Relaxed structures: Pb6SeTe5

Shear strain was applied to Pb6SeTe5 between [100] and [001]. The strain is the decrease of the right angle between them, in hundredths of a radian. Indices refer to the conventional cell of the ordered crystal (P2/m). On the cubic axes of the simpler crystal in which Se and Te aren't told apart, [001] is of the type <111> and [100] is of the type <211>. Only the atoms relaxed in the strained cells.

Pb6SeTe5 (P2/m), relaxed in PBE (CP2K):
{"group": "P2/m", "cell": {"a": 7.971, "b": 4.603, "c": 11.275, "beta": 90.02}, "sites": [["Pb", "1c", 0, 0, 0.5], ["Pb", "1h", 0.5, 0.5, 0.5], ["Pb", "2m", 0.3239, 0, 0.1616], ["Pb", "2n", 0.158, 0.5, 0.8426], ["Se", "1a", 0, 0, 0], ["Te", "1e", 0.5, 0.5, 0], ["Te", "2m", 0.3334, 0, 0.6734], ["Te", "2n", 0.1668, 0.5, 0.3334]]}

Pb6SeTe5 (P2/m), +1.5% shear strain between [100] and [001], relaxed in PBEsol (VASP):
{"group": "P2/m", "cell": {"a": 7.823, "b": 4.517, "c": 11.06, "beta": 90.85}, "sites": [["Pb", "1c", 0, 0, 0.5], ["Pb", "1h", 0.5, 0.5, 0.5], ["Pb", "2m", 0.3235, 0, 0.1614], ["Pb", "2n", 0.1577, 0.5, 0.8429], ["Se", "1a", 0, 0, 0], ["Te", "1e", 0.5, 0.5, 0], ["Te", "2m", 0.3335, 0, 0.6738], ["Te", "2n", 0.1667, 0.5, 0.3336]]}

Pb6SeTe5 (P2/m), +1.5% shear strain between [100] and [001], relaxed in PBE (CP2K):
{"group": "P2/m", "cell": {"a": 7.971, "b": 4.602, "c": 11.277, "beta": 90.88}, "sites": [["Pb", "1c", 0, 0, 0.5], ["Pb", "1h", 0.5, 0.5, 0.5], ["Pb", "2m", 0.3237, 0, 0.1615], ["Pb", "2n", 0.1582, 0.5, 0.8424], ["Se", "1a", 0, 0, 0], ["Te", "1e", 0.5, 0.5, 0], ["Te", "2m", 0.3335, 0, 0.6734], ["Te", "2n", 0.1667, 0.5, 0.3334]]}

Pb6SeTe5 (P2/m), +3% shear strain between [100] and [001], relaxed in PBEsol (VASP):
{"group": "P2/m", "cell": {"a": 7.823, "b": 4.517, "c": 11.061, "beta": 91.71}, "sites": [["Pb", "1c", 0, 0, 0.5], ["Pb", "1h", 0.5, 0.5, 0.5], ["Pb", "2m", 0.3233, 0, 0.1613], ["Pb", "2n", 0.1578, 0.5, 0.8428], ["Se", "1a", 0, 0, 0], ["Te", "1e", 0.5, 0.5, 0], ["Te", "2m", 0.3336, 0, 0.6738], ["Te", "2n", 0.1666, 0.5, 0.3336]]}

Pb6SeTe5 (P2/m), +3% shear strain between [100] and [001], relaxed in PBE (CP2K):
{"group": "P2/m", "cell": {"a": 7.972, "b": 4.602, "c": 11.278, "beta": 91.74}, "sites": [["Pb", "1c", 0, 0, 0.5], ["Pb", "1h", 0.5, 0.5, 0.5], ["Pb", "2m", 0.3235, 0, 0.1614], ["Pb", "2n", 0.1583, 0.5, 0.8423], ["Se", "1a", 0, 0, 0], ["Te", "1e", 0.5, 0.5, 0], ["Te", "2m", 0.3336, 0, 0.6734], ["Te", "2n", 0.1666, 0.5, 0.3335]]}

Pb6SeTe5 (P2/m), +4.5% shear strain between [100] and [001], relaxed in PBEsol (VASP):
{"group": "P2/m", "cell": {"a": 7.825, "b": 4.517, "c": 11.062, "beta": 92.57}, "sites": [["Pb", "1c", 0, 0, 0.5], ["Pb", "1h", 0.5, 0.5, 0.5], ["Pb", "2m", 0.3231, 0, 0.1612], ["Pb", "2n", 0.158, 0.5, 0.8427], ["Se", "1a", 0, 0, 0], ["Te", "1e", 0.5, 0.5, 0], ["Te", "2m", 0.3337, 0, 0.6739], ["Te", "2n", 0.1666, 0.5, 0.3336]]}

Pb6SeTe5 (P2/m), +4.5% shear strain between [100] and [001], relaxed in PBE (CP2K):
{"group": "P2/m", "cell": {"a": 7.973, "b": 4.602, "c": 11.28, "beta": 92.6}, "sites": [["Pb", "1c", 0, 0, 0.5], ["Pb", "1h", 0.5, 0.5, 0.5], ["Pb", "2m", 0.3233, 0, 0.1613], ["Pb", "2n", 0.1585, 0.5, 0.8422], ["Se", "1a", 0, 0, 0], ["Te", "1e", 0.5, 0.5, 0], ["Te", "2m", 0.3337, 0, 0.6734], ["Te", "2n", 0.1665, 0.5, 0.3335]]}
